Relaxed structures: Pb2ZrTiO6

One point defect at a time was put into Pb2ZrTiO6: O vacancy (next to 2 Ti); Li interstitial. The perfect cell has 30 atoms. Its lattice was held, and the atoms relaxed.

Pb2ZrTiO6 (P4mm), relaxed in r2SCAN (VASP):
{"group": "P4mm", "cell": {"a": 4.012, "c": 8.488}, "sites": [["O", "1b", 0.5, 0.5, 0.0066], ["O", "1b", 0.5, 0.5, 0.4787], ["O", "2c", 0, 0.5, 0.2457], ["O", "2c", 0, 0.5, 0.7666], ["Pb", "1a", 0, 0, 0.4218], ["Pb", "1a", 0, 0, 0.9519], ["Ti", "1b", 0.5, 0.5, 0.2156], ["Zr", "1b", 0.5, 0.5, 0.7106]]}

A neutral O vacancy (next to 2 Ti) in Pb2ZrTiO6 (P4mm), 30-atom cell, relaxed in r2SCAN (VASP):
29
Lattice="-4.0115 -4.0115 0 0 0 -8.4881 8.023 -4.0115 0" pbc="T T T"
Pb 4.073 -7.935 -8.094
Pb 3.95 -4.1 -8.094
Pb 0 -4.012 -8.061
O 0 -5.966 -6.522
O 4.012 -6.017 -6.474
O -2.024 -4.001 -6.508
O 2.024 -4.022 -6.508
O 6.017 -4.012 -6.525
O 0 -2.058 -6.522
Zr 1.982 -6.041 -6.028
Zr -1.982 -1.982 -6.028
Zr 2.006 -2.006 -6.025
O 2.006 -2.006 -4.065
O 2.004 -5.982 -4.047
O -2.004 -2.042 -4.047
Pb 0 -4.012 -3.638
Pb 4.101 -7.769 -3.53
Pb 3.923 -4.265 -3.53
O -1.941 -3.995 -2.084
O 1.941 -4.028 -2.084
O 0.031 -1.973 -2.078
O 3.98 -2.038 -2.078
O 6.017 -4.012 -2.036
Ti 1.838 -6.061 -1.849
Ti -1.838 -1.962 -1.849
Ti 2.006 -2.006 -1.842
O 2.137 -5.992 -0.09
O 5.886 -6.043 -0.09
O 2.006 -2.006 -0.07

A neutral O vacancy (next to 2 Ti) in Pb2ZrTiO6 (P4mm), 30-atom cell, relaxed in PBEsol (VASP):
29
Lattice="-3.9939 -3.9939 0 0 0 -8.4099 7.9877 -3.9939 0" pbc="T T T"
Pb 4.051 -7.895 -8.042
Pb 3.936 -4.086 -8.042
Pb 0 -3.994 -8.003
O 0 -5.951 -6.474
O 5.991 -3.994 -6.485
O 0 -2.037 -6.474
O 3.994 -5.991 -6.411
O -2.001 -3.981 -6.448
O 2.001 -4.007 -6.448
Zr 1.975 -6.016 -5.981
Zr 6.013 -5.965 -5.981
Zr 1.997 -1.997 -5.983
O 2.003 -5.962 -3.994
O -2.003 -2.026 -3.994
O 1.997 -1.997 -4.016
Pb 0 -3.994 -3.618
Pb 4.082 -7.745 -3.51
Pb 3.905 -4.237 -3.51
O -1.927 -3.977 -2.05
O 1.927 -4.01 -2.05
O 0.029 -1.957 -2.052
O 3.965 -2.037 -2.052
O 5.991 -3.994 -2.002
Ti 1.829 -6.034 -1.828
Ti -1.829 -1.954 -1.828
Ti 1.997 -1.997 -1.823
O 2.134 -5.966 -0.069
O 5.854 -6.016 -0.069
O 1.997 -1.997 -0.049

A neutral Li interstitial in Pb2ZrTiO6 (P4mm), 30-atom cell, relaxed in r2SCAN (VASP):
31
Lattice="-4.0115 -4.0115 0 0 0 -8.4881 8.023 -4.0115 0" pbc="T T T"
Pb 3.56 -4.33 -8.233
Pb 0.486 -0.251 -8.242
Pb 0.01 -4.233 -8.136
O 6.026 -4.06 -6.638
O -0.011 -6.008 -6.476
O 3.994 -6.011 -6.493
O -1.989 -4.071 -6.543
O 1.989 -4.096 -6.538
O 0.033 -2.049 -6.544
Zr 1.991 -6.162 -6.059
Zr -1.997 -2.013 -6.138
Zr 2.017 -2.102 -6.031
O 2.019 -6.12 -4.081
O -1.991 -1.999 -4.142
O 1.97 -2.038 -4.071
Pb 4.058 -4.178 -3.637
Pb -0.062 -4.01 -3.625
Pb 0.008 -0.072 -3.607
O 4.015 -6.054 -2.171
O 4.005 -2.035 -2.173
O 2.019 -4.06 -2.139
O 6.006 -4.057 -2.059
O -2.023 -4.048 -2.126
O -0.008 -2.068 -2.138
Ti 1.952 -6.05 -2.018
Ti 2.042 -2.097 -1.969
Ti -1.999 -2.066 -1.899
O 1.989 -6.015 -0.116
O 5.981 -6.032 -0.083
Li 6.025 -3.942 -0.095
O 2.039 -2.004 -0.089

A neutral Li interstitial in Pb2ZrTiO6 (P4mm), 30-atom cell, relaxed in PBEsol (VASP):
31
Lattice="-3.9939 -3.9939 0 0 0 -8.4099 7.9877 -3.9939 0" pbc="T T T"
Pb 3.532 -4.252 -8.169
Pb -3.496 -4.163 -8.186
Pb 0.01 -4.157 -8.07
O 6.022 -4.046 -6.584
O 1.958 -4.078 -6.484
O -1.969 -4.047 -6.474
O 0.027 -2.05 -6.494
O 3.984 -5.982 -6.44
O 3.979 -2.023 -6.438
Zr -1.985 -1.998 -6.072
Zr 1.982 -6.131 -6.023
Zr 2.002 -2.082 -5.989
O -1.981 -1.999 -4.078
O 2.001 -6.088 -4.044
O 1.965 -2.04 -4.027
Pb 4.023 -4.137 -3.608
Pb -0.039 -4.016 -3.601
Pb 0.005 -0.066 -3.588
O 3.991 -6.038 -2.142
O -2.016 -4.044 -2.093
O 2.008 -4.047 -2.102
O -0.004 -2.066 -2.107
O 3.986 -2.039 -2.143
Ti 1.952 -6.034 -1.982
O 5.983 -4.045 -2.042
Ti -1.985 -2.063 -1.901
Ti 2.021 -2.082 -1.939
O 1.984 -6.001 -0.098
Li 6.001 -3.963 -0.1
O -2.034 -2.042 -0.076
O 2.022 -2.013 -0.07
